Relaxed structures: Sr2NiCuAs2

In Sr2NiCuAs2, every Sr atom was replaced by Na, Ba or Eu. Each began in the structure of Sr2NiCuAs2, and the atoms and the lattice relaxed within its symmetry.

Sr2NiCuAs2 (P-6m2), relaxed in PBEsol (our DFT code):
{"group": "P-6m2", "cell": {"a": 4.105, "c": 8.764}, "sites": [["As", "1b", 0, 0, 0.5], ["As", "1c", "1/3", "2/3", 0], ["Cu", "1d", "1/3", "2/3", 0.5], ["Ni", "1a", 0, 0, 0], ["Sr", "2i", "2/3", "1/3", 0.2456]]}

Sr2NiCuAs2 (P-6m2), relaxed in HSE06 (our DFT code):
{"group": "P-6m2", "cell": {"a": 4.154, "c": 8.847}, "sites": [["As", "1b", 0, 0, 0.5], ["As", "1c", "1/3", "2/3", 0], ["Cu", "1d", "1/3", "2/3", 0.5], ["Ni", "1a", 0, 0, 0], ["Sr", "2i", "2/3", "1/3", 0.244]]}

Sr2NiCuAs2 (P-6m2), relaxed in LDA (SIESTA):
{"group": "P-6m2", "cell": {"a": 4.08, "c": 8.542}, "sites": [["As", "1b", 0, 0, 0.5], ["As", "1c", "1/3", "2/3", 0], ["Cu", "1d", "1/3", "2/3", 0.5], ["Ni", "1a", 0, 0, 0], ["Sr", "2i", "2/3", "1/3", 0.2456]]}

Na2NiCuAs2 (P-6m2), relaxed in r2SCAN (our DFT code):
{"group": "P-6m2", "cell": {"a": 3.954, "c": 8.748}, "sites": [["As", "1b", 0, 0, 0.5], ["As", "1c", "1/3", "2/3", 0], ["Cu", "1d", "1/3", "2/3", 0.5], ["Na", "2i", "2/3", "1/3", 0.2524], ["Ni", "1a", 0, 0, 0]]}

Na2NiCuAs2 (P-6m2), relaxed in HSE06 (our DFT code):
{"group": "P-6m2", "cell": {"a": 3.95, "c": 8.947}, "sites": [["As", "1b", 0, 0, 0.5], ["As", "1c", "1/3", "2/3", 0], ["Cu", "1d", "1/3", "2/3", 0.5], ["Na", "2i", "2/3", "1/3", 0.2518], ["Ni", "1a", 0, 0, 0]]}

Ba2NiCuAs2 (P-6m2), relaxed in PBEsol (our DFT code):
{"group": "P-6m2", "cell": {"a": 4.171, "c": 9.396}, "sites": [["As", "1b", 0, 0, 0.5], ["As", "1c", "1/3", "2/3", 0], ["Ba", "2i", "2/3", "1/3", 0.2449], ["Cu", "1d", "1/3", "2/3", 0.5], ["Ni", "1a", 0, 0, 0]]}

Ba2NiCuAs2 (P-6m2), relaxed in HSE06 (our DFT code):
{"group": "P-6m2", "cell": {"a": 4.243, "c": 9.468}, "sites": [["As", "1b", 0, 0, 0.5], ["As", "1c", "1/3", "2/3", 0], ["Ba", "2i", "2/3", "1/3", 0.2438], ["Cu", "1d", "1/3", "2/3", 0.5], ["Ni", "1a", 0, 0, 0]]}

Ba2NiCuAs2 (P-6m2), relaxed in LDA (SIESTA):
{"group": "P-6m2", "cell": {"a": 4.145, "c": 9.192}, "sites": [["As", "1b", 0, 0, 0.5], ["As", "1c", "1/3", "2/3", 0], ["Ba", "2i", "2/3", "1/3", 0.2446], ["Cu", "1d", "1/3", "2/3", 0.5], ["Ni", "1a", 0, 0, 0]]}

Eu2NiCuAs2 (P-6m2), spin-polarized, relaxed in r2SCAN (our DFT code):
{"group": "P-6m2", "cell": {"a": 4.12, "c": 8.363}, "sites": [["As", "1b", 0, 0, 0.5], ["As", "1c", "1/3", "2/3", 0], ["Cu", "1d", "1/3", "2/3", 0.5], ["Eu", "2i", "2/3", "1/3", 0.2433], ["Ni", "1a", 0, 0, 0]]}

Eu2NiCuAs2 (P-6m2), spin-polarized, relaxed in HSE06 (our DFT code):
{"group": "P-6m2", "cell": {"a": 4.141, "c": 8.633}, "sites": [["As", "1b", 0, 0, 0.5], ["As", "1c", "1/3", "2/3", 0], ["Cu", "1d", "1/3", "2/3", 0.5], ["Eu", "2i", "2/3", "1/3", 0.2443], ["Ni", "1a", 0, 0, 0]]}

Ba2NiCuAs2 (P-6m2), held on the lattice of Sr2NiCuAs2, relaxed in PBEsol (our DFT code):
{"group": "P-6m2", "cell": {"a": 4.105, "c": 8.764}, "sites": [["As", "1b", 0, 0, 0.5], ["As", "1c", "1/3", "2/3", 0], ["Ba", "2i", "2/3", "1/3", 0.2459], ["Cu", "1d", "1/3", "2/3", 0.5], ["Ni", "1a", 0, 0, 0]]}

Ba2NiCuAs2 (P-6m2), held on the lattice of Sr2NiCuAs2, relaxed in r2SCAN (our DFT code):
{"group": "P-6m2", "cell": {"a": 4.139, "c": 8.867}, "sites": [["As", "1b", 0, 0, 0.5], ["As", "1c", "1/3", "2/3", 0], ["Ba", "2i", "2/3", "1/3", 0.2462], ["Cu", "1d", "1/3", "2/3", 0.5], ["Ni", "1a", 0, 0, 0]]}

Ba2NiCuAs2 (P-6m2), held on the lattice of Sr2NiCuAs2, relaxed in HSE06 (our DFT code):
{"group": "P-6m2", "cell": {"a": 4.156, "c": 8.848}, "sites": [["As", "1b", 0, 0, 0.5], ["As", "1c", "1/3", "2/3", 0], ["Ba", "2i", "2/3", "1/3", 0.2452], ["Cu", "1d", "1/3", "2/3", 0.5], ["Ni", "1a", 0, 0, 0]]}
